Monoclinic GaAl2N2As from first principles

GaAl2N2As was built from GaAl2P2As (Cm; itself made from AlP by substitution) by replacing P by N.

Structure relaxed by PBEsol in the program Quantum ESPRESSO.

Computing times, on virtual CPUs of a shared server
Method | k-points | One run
PBEsol (Quantum ESPRESSO) | 8×4×8 | 2.8 min on 8 CPUs
One run is the wall time to compute the 12-atom cell from scratch, at fixed geometry with those k-points, plus any analysis of its bands, orbitals and charges, which differs between methods.

The density of states is a broadened average over interpolated bands, and can be 20% or more from the value at the Fermi level itself.

The crystal is monoclinic (Cm). Its primitive cell in POSCAR format:
GaAl2N2As
1.0
0 3.3565 0
-1.6254 0 6.7339
7.4692 -1.6783 -0.0594
Al N Ga As
4 4 2 2
Direct
0.6738 0.3217 0.3477
0.6916 0.8478 0.3832
0.3216 0.6926 0.6433
0.3151 0.1394 0.6302
0.1002 0.278 0.2003
0.7512 0.629 0.5025
0.75 0.1253 0.5
0.3979 0.9662 0.7959
0.9792 0.0231 0.9584
0.0244 0.4656 0.0488
0.0808 0.8062 0.1616
0.414 0.4552 0.8281

Property | PBEsol
Formation energy (eV/atom) | −0.620
Volume per atom (Å³) | 14.04
Density of states within 0.4 eV of E_F (states/eV per atom) | 0.09

It has no band gap in PBEsol. The machine-learned potential SevenNet-l3i5 has no result, as it relaxes the crystal to another structure.